Orthorhombic Li4Cr3Ni3O12 from first principles

The starting structure is that of Li4Cr3Mn3O12 (F222), with Mn replaced by Ni.

VASP relaxed the atoms and the lattice in PBE+U, with PBE PAW potentials (Li_sv, O, Cr_pv, Ni_pv), a 520 eV cutoff, Gaussian smearing of 0.05 eV, U = 3.7 eV on Cr d, U = 6.2 eV on Ni d and 5×5×5 k-points along the computed cell's own vectors. r2SCAN was run once at that geometry, with no U, from the same starting spins. Its potential for Cr has the 3p shell in the core. The spins are collinear and spin–orbit coupling is left out, so no moment has an orbital part. An atom's moment is the part within a sphere round it, so the atoms' moments needn't add up to the cell's. In a test, such moments on V to Ni lay typically 0.2 to 0.4 μB from measured ordered moments. In a test, a search of spin orders like the one below ended with antiparallel spins for three in four known antiferromagnets, and with parallel ones for seven in eight ferromagnets.

Computing times, on virtual CPUs of a shared Intel Xeon server
Method | k-points | Work | Runs | Total CPU time
PBE+U (VASP) | 5×5×5 | 1 cell of 22 atoms, relaxed | 16 | 34 h
r2SCAN (VASP) | 5×5×5 | 1 cell of 22 atoms, fixed geometry | 1 | 82 min
A total includes any relaxation, mostly from another method's geometry, and further runs for band edges, spin states, other properties or references, whose cells and meshes can differ.

In a metal, r2SCAN tends to overstate moments. The PBE+U formation energy is against the pure elements, each relaxed by the same method but with no U on Cr or Ni. It includes the fitted corrections of Wang et al. (2021) that the Materials Project uses: −0.687 eV for each O, −1.999 eV for each Cr and −2.541 eV for each Ni. In a test on known compounds, such values lay typically 0.05 eV per atom from measured enthalpies, and over 0.18 in one case of ten. It doesn't show whether the crystal is stable against other compounds.

The crystal is orthorhombic, F222 (No. 22), with a = 5.637 Å, b = 8.825 Å, c = 16.727 Å. These and the sites are of the conventional cell, and the computed one has 22 atoms.

Element | Site | Position | Spin moment in PBE+U (μB) | Spin moment in r2SCAN (μB)
Li | 8g | 0, 0, 0.1719 | 0.00 | 0.00
Li | 8h | 1/4, 1/4, 0.5804 | 0.00 | 0.00
O | 8f | 0, 0.2208, 0 | −0.12 | −0.04
O | 16k | 0.0141, 0.2259, 0.6667 | −0.14 | −0.07
O | 16k | 0.2397, 0.0293, 0.0875 | −0.23 | −0.06
O | 8i | 1/4, 0.0289, 3/4 | −0.12 | 0.00
Cr | 8h | 1/4, 1/4, 0.0859 | 2.74 | 2.58
Cr | 4d | 1/4, 1/4, 3/4 | 2.16 | 2.15
Ni | 4a | 0, 0, 0 | 1.42 | 1.00
Ni | 8g | 0, 0, 0.3340 | 1.47 | 1.07

Net spin moment of the 22-atom cell: PBE+U gives 10.00 μB, r2SCAN gives 10.00 μB
Formation energy: PBE+U gives −1.751 eV/atom
Volume: PBE+U gives 9.46 Å³ per atom

In PBE+U the state given has parallel spins, and no gap or one of under 0.1 eV. Its spins started with sizes of 4 μB on Cr and 1 μB on Ni. The crystal was first relaxed from a start with parallel spins, and two other patterns of signs were then tried at that geometry. The first state is the one given. The nearest other had antiparallel spins that don't cancel, with a net moment of 4.10 μB for this cell, and lay 63 meV per atom of Cr or Ni above it. An order that wasn't tried may lie lower. The relaxation kept the symmetry of the atoms and their starting spins. Any distortions of under 0.02 Å were then averaged out.